Relaxed structures: MgZn2SSe2

In MgZn2SSe2, one Se atom in 10 (next to 4 Zn) was replaced by Cl or As. All runs used one cell of 30 atoms, in which the atoms and the lattice relaxed.

Cl substituting for Se (next to 4 Zn) in MgZn2SSe2 (Imm2), 1 in 10, relaxed in r2SCAN:
30
Lattice="8.0635 -4.0238 0 -4.0324 -8.0489 0 6.048 2.0126 -8.5432" pbc="T T T"
Zn 9.963 -6.033 -8.501
Zn 6.164 -2.014 -8.501
Se 10.098 -8.059 -7.167
Se 6.047 -8.048 -7.173
Se 6.036 -4.041 -7.165
Se 10.091 -4.007 -7.165
Se 6.029 0.011 -7.167
Mg 4.032 -8.047 -5.602
Mg 8.063 -8.05 -5.602
Mg 4.03 -4.027 -5.568
Mg 8.064 -4.024 -5.592
Mg 4.034 0.003 -5.568
S 4.035 -6.055 -4.171
S -0.004 -6.018 -4.171
S 8.084 -6.044 -4.18
S 4.032 -2.012 -4.173
S 8.043 -2.003 -4.18
Zn 6.033 -10.162 -2.997
Zn 6.061 -5.934 -2.997
Zn 2.016 -6.036 -2.907
Zn 2.029 -1.992 -2.898
Zn 6.035 -2.032 -2.898
Se 2.024 -8.054 -1.489
Se -2.012 -8.034 -1.459
Cl 6.047 -8.048 -1.467
Se 2.007 -4.019 -1.489
Se 6.044 -4.039 -1.459
Zn 0.016 -8.059 -0.056
Zn 4.015 -4.014 -0.056
Zn 8.064 -4.024 -0.057

Cl substituting for Se (next to 4 Zn) in MgZn2SSe2 (Imm2), 1 in 10, relaxed in PBEsol:
30
Lattice="8.0055 -4.0061 0 -4.0028 -8.0124 0 6.0041 2.0031 -8.5204" pbc="T T T"
Zn 9.901 -6.006 -8.487
Zn 6.11 -2.007 -8.487
Se 6.004 -8.012 -7.17
Se 10.032 -8.024 -7.164
Se 5.991 -4.024 -7.161
Se 10.02 -3.988 -7.161
Se 5.979 0.011 -7.164
Mg 4 -8.014 -5.59
Mg 8.008 -8.011 -5.59
Mg 8.005 -4.006 -5.573
Mg 4.004 -4.011 -5.545
Mg 4.002 0.005 -5.545
S 8.021 -6.019 -4.155
S 7.99 -1.993 -4.155
S -0.002 -5.985 -4.146
S 4.004 -6.033 -4.146
S 4.003 -2.003 -4.148
Zn 5.994 -10.11 -2.975
Zn 6.014 -5.915 -2.975
Zn 2.001 -6.009 -2.891
Zn 2.011 -1.98 -2.888
Zn 5.994 -2.026 -2.888
Se -1.994 -7.998 -1.456
Se 2.013 -8.02 -1.49
Cl 6.004 -8.012 -1.468
Se 1.99 -3.999 -1.49
Se 5.997 -4.02 -1.456
Zn 0.021 -8.023 -0.06
Zn 3.981 -3.996 -0.06
Zn 8.005 -4.006 -0.063

As substituting for Se (next to 4 Zn) in MgZn2SSe2 (Imm2), 1 in 10, spin-polarized, relaxed in r2SCAN:
30
Lattice="7.8711 -4.0137 0 -3.9556 -8.0673 0 5.9134 2.0268 -8.5946" pbc="T T T"
Zn 9.912 -6.043 -8.559
Zn 5.831 -1.985 -8.559
Se 9.833 -8.065 -7.209
Se 5.893 -8.047 -7.234
Se 5.893 -4.038 -7.235
Se 9.849 -3.989 -7.235
Se 5.909 0.038 -7.209
Mg 7.855 -8.057 -5.601
Mg 3.932 -8.038 -5.601
Mg 3.936 -4.023 -5.606
Mg 7.871 -4.014 -5.635
Mg 3.935 0.01 -5.606
S -0.008 -6.062 -4.208
S 3.924 -6.019 -4.208
S 7.878 -6.016 -4.242
S 3.936 -2.007 -4.206
S 7.865 -2.011 -4.242
Zn 5.869 -10.035 -2.885
Zn 5.918 -6.059 -2.885
Zn 1.958 -6.04 -2.906
Zn 1.952 -2.021 -2.91
Zn 5.919 -1.993 -2.91
As 5.893 -8.047 -1.553
Se -1.973 -8.083 -1.509
Se 2.03 -8.052 -1.486
Se 1.885 -4.029 -1.486
Se 5.888 -3.998 -1.509
Zn 0.004 -8.072 -0.061
Zn 3.912 -4.009 -0.061
Zn 7.871 -4.014 -0.065

As substituting for Se (next to 4 Zn) in MgZn2SSe2 (Imm2), 1 in 10, spin-polarized, relaxed in PBEsol:
30
Lattice="7.8224 -3.991 0 -3.9371 -8.0333 0 5.8797 2.0211 -8.5635" pbc="T T T"
Zn 9.853 -6.014 -8.561
Zn 5.792 -1.968 -8.561
Se 5.854 -8.008 -7.219
Se 9.763 -8.018 -7.197
Se 5.858 -4.01 -7.228
Se 9.787 -3.973 -7.228
Se 5.882 0.036 -7.197
Mg 3.905 -7.998 -5.569
Mg 7.802 -8.017 -5.569
Mg 3.91 -4.002 -5.587
Mg 7.822 -3.991 -5.611
Mg 3.913 0.011 -5.587
S -0.015 -6.038 -4.177
S 3.9 -5.987 -4.177
S 7.829 -5.983 -4.21
S 3.911 -1.996 -4.18
S 7.816 -1.999 -4.21
Zn 5.826 -9.982 -2.866
Zn 1.943 -6.012 -2.892
Zn 5.881 -6.033 -2.866
Zn 1.943 -2.013 -2.895
Zn 5.879 -1.978 -2.895
Se -1.971 -8.046 -1.505
Se 1.996 -8.014 -1.482
As 5.854 -8.008 -1.535
Se 1.889 -4.011 -1.482
Se 5.856 -3.978 -1.505
Zn -0.008 -8.033 -0.06
Zn 3.894 -3.992 -0.06
Zn 7.822 -3.991 -0.059
